Monoclinic GeC3Si6 from first principles

This crystal was derived from Ge2Si3 (Cm; itself made from Si by substitution) by replacing 75% of the Ge by C in an ordered pattern.

Method
The geometry is from PBEsol (GPAW, 500 eV cutoff) under symmetry constraints. Values from the machine-learned potential SevenNet-0 follow a separate relaxation.

Computing times, on virtual CPUs of a shared server
Method | k-points | One run
PBEsol (GPAW) | 8×8×8 | 3.3 min on 8 CPUs
SevenNet-0 | n/a | under 1 s on 1 CPU
One run is the wall time to compute the 10-atom cell from scratch, at fixed geometry with those k-points, plus any analysis of its bands, orbitals and charges, which differs between methods.

The density of states is a broadened average over interpolated bands, and can be 20% or more from the value at the Fermi level itself. The formation energy's elemental references include diamond-cubic C.

Properties
Formation energy (eV/atom): PBEsol gives 0.276, SevenNet-0 gives 0.301
Volume per atom (Å³): PBEsol gives 14.15, SevenNet-0 gives 14.17
Bulk modulus (GPa): SevenNet-0 gives 109
Density of states within 0.4 eV of E_F (states/eV per atom): PBEsol gives 0.13

It has no band gap in PBEsol. The tight-binding model GFN1-xTB disagrees on the volume per atom, giving 15.41 Å³.

Stability
At 0 K, SevenNet-0 finds no imaginary vibration in a supercell of 80 atoms. In PBEsol it is unstable against its elements.

Structure
data_GeC3Si6
_symmetry_space_group_name_H-M 'Cm'
_symmetry_Int_Tables_number 8
_cell_length_a 11.4
_cell_length_b 3.334
_cell_length_c 8.465
_cell_angle_alpha 90
_cell_angle_beta 118.38
_cell_angle_gamma 90
loop_
_atom_site_label
_atom_site_fract_x
_atom_site_fract_y
_atom_site_fract_z
Si1 0.8294 0 0.469
Si2 0.2009 0 0.2874
Si3 0.8288 0 0.743
Si4 0.1637 0 0.9935
Si5 0.9986 0 0.2808
Si6 0.3911 0 0.069
Ge1 0.5915 0 0.6553
C1 0.006 0 0.5081
C2 0.423 0 0.8625
C3 0.5671 0 0.8815